Crystal record: Rb2VCl4Br2 (I4/mmm)

The starting structure is a calculated one from the Alexandria database (agm004565295).

Method
We optimised the atoms and lattice with plane-wave r2SCAN in our DFT code, keeping the symmetry. For comparison we relaxed it with PBEsol (our DFT code) and the machine-learned potential MACE-MPA-0.

Computing times, on virtual CPUs of a shared AMD EPYC server
Method | k-points | One run
r2SCAN (our DFT code) | 7×7×7 | 2.2 min on 1 CPU
r2SCAN (VASP) | 7×7×7 | not given
PBEsol (our DFT code) | 7×7×7 | 70 s on 1 CPU
mBEEF (VASP) | 7×7×7 | not given
r2SCAN+D3(BJ)-ATM (our DFT code) | 7×7×7 | 80 s on 1 CPU
HSE06 (VASP) | 4×4×4 | not given
MACE-MPA-0 | n/a | under 1 s on 1 CPU
PBEsol+DMFT (w2dynamics) | 6×6×6 | not given
One run is the wall time to compute the 9-atom cell from scratch, at fixed geometry with those k-points, plus any analysis of its bands, orbitals and charges, which differs between methods. DMFT's k-points and times are for primitive cells, which can have fewer atoms, and one run covers its bands and all the iterations of its loop.

r2SCAN often misses the gap of magnetic compounds like this one. The formation energy's elemental references include the Br2 molecule. Bulk Rb2VCl4Br2 was computed with parallel spins. At its relaxed geometry under PBEsol, the lower of two antiparallel starts ends about 20 meV per magnetic atom higher, and no other order was tried.

Structure
The crystal is tetragonal (I4/mmm). Its primitive cell in extended XYZ format, in Å:
9
Lattice="-3.5781 3.5781 5.0851 3.5781 -3.5781 5.0851 3.5781 3.5781 -5.0851" pbc="T T T"
Cl 1.632 1.632 0
Cl 1.946 1.946 5.085
Cl 1.946 -1.946 5.085
Cl -1.946 1.946 5.085
V 0 0 0
Br 0 0 2.506
Br 0 0 7.664
Rb 0 3.578 2.543
Rb 3.578 0 2.543

Properties
Formation energy (eV/atom): r2SCAN gives −1.766, PBEsol gives −1.553, MACE-MPA-0 gives −1.598
Spin moment per atom (μB): r2SCAN gives 0.11, PBEsol gives 0.11
Volume per atom (Å³): r2SCAN gives 28.93, PBEsol gives 27.76, MACE-MPA-0 gives 31.36
Bulk modulus (GPa): PBEsol gives 13, MACE-MPA-0 gives 8

It has no band gap in r2SCAN, and the states at the Fermi level are mainly V d. The hybrid HSE06 in our DFT code has no result, as its electronic state failed the program's own checks. The hybrid HISS in our DFT code has no result, as its electronic state failed the program's own checks. Dynamical mean-field theory (PBEsol+DMFT in w2dynamics; U = 5.8 eV and J = 0.64 eV on V d; a static U of 3 eV on Br p and 4 eV on Cl p) describes the paramagnet at 600 K. Such results depend on U and J, and some true Mott insulators stay metals. The paramagnet is a bad metal, in which d electrons of V scatter too strongly to form quasiparticles, so it has no mass enhancement. It has unscreened d moments of up to 1.1 μB.

Stability
At 0 K, PBEsol finds no imaginary vibration at the zone centre, though MACE-MPA-0 finds a vibration that is very soft or unstable.